Tetragonal RuPt2Ni2Al5 from first principles

The starting structure is that of NiAl (Pm-3m), with 2/5 of the Ni replaced by Pt and 1/5 of the Ni replaced by Ru in one ordered arrangement.

We optimised the atoms and lattice with plane-wave r2SCAN in our DFT code, keeping the symmetry. We then ran the hybrid HSE06 (our DFT code) and the hybrid HSEsol+SOC (our DFT code) on the result. For comparison we relaxed it with PBEsol (our DFT code).

Computing times, on virtual CPUs of a shared AMD EPYC server
Method | k-points | One run
r2SCAN (our DFT code) | 10×10×2 | 65 s on 1 CPU
r2SCAN (VASP) | 10×10×2 | not given
PBEsol (our DFT code) | 10×10×2 | 42 s on 1 CPU
TASK (VASP) | 10×10×2 | not given
r2SCAN+rVV10 (our DFT code) | 10×10×2 | 34 s on 1 CPU
HSE06 (our DFT code) | 10×10×2 | 64 s on 4 CPUs
HSEsol+SOC (our DFT code) | 10×10×2 | 2 min on 16 CPUs
PBEsol+DMFT (w2dynamics) | 12×12×2 | not given
One run is the wall time to compute the 10-atom cell from scratch, at fixed geometry with those k-points, plus any analysis of its bands, orbitals and charges, which differs between methods. DMFT's k-points and times are for primitive cells, which can have fewer atoms, and one run covers its bands and all the iterations of its loop.

The properties listed below are for a state with no moment on Ni. HSE06 tends to make a metal's bands too wide and its moments too large, so a GGA is often nearer to measurement. HSEsol+SOC tends to make a metal's bands too wide and its moments too large, so a GGA is often nearer to measurement. HSEsol is HSE06's screened hybrid on PBEsol in place of PBE. The density of states is a broadened average over interpolated bands, and can be 20% or more from the value at the Fermi level itself.

data_RuPt2Ni2Al5
_symmetry_space_group_name_H-M 'P4mm'
_symmetry_Int_Tables_number 99
_cell_length_a 3.002
_cell_length_b 3.002
_cell_length_c 14.562
_cell_angle_alpha 90
_cell_angle_beta 90
_cell_angle_gamma 90
loop_
_atom_site_label
_atom_site_fract_x
_atom_site_fract_y
_atom_site_fract_z
Al1 0.5 0.5 0.0919
Al2 0.5 0.5 0.3098
Al3 0.5 0.5 0.5016
Al4 0.5 0.5 0.6912
Al5 0.5 0.5 0.9058
Ni1 0 0 0
Ni2 0 0 0.5998
Ru1 0 0 0.4049
Pt1 0 0 0.1983
Pt2 0 0 0.7968

Formation energy (eV/atom): r2SCAN gives −0.839, PBEsol gives −0.797
Volume per atom (Å³): r2SCAN gives 13.12, PBEsol gives 13.06
Bulk modulus (GPa): PBEsol gives 192
Density of states at E_F (states/eV per atom): r2SCAN gives 0.36, HSE06 gives 0.26, PBEsol gives 0.38, HSEsol+SOC gives 0.26
Shear modulus (GPa): PBEsol gives 75
Debye temperature from elasticity (K): PBEsol gives 399
Highest phonon at Γ (cm⁻¹): PBEsol gives 397

It has no band gap in r2SCAN. It has none in HSE06 or HSEsol+SOC either. Dynamical mean-field theory (PBEsol+DMFT in w2dynamics; U = 8.5 eV and J = 0.93 eV on Ni d; U = 4.7 eV and J = 0.62 eV on Ru d) describes the paramagnet at 600 K. Such results depend on U and J. The paramagnet is a Fermi liquid. It has a mass enhancement of 1.1 and no large unscreened d moment.

At 0 K, PBEsol finds no imaginary vibration at the zone centre.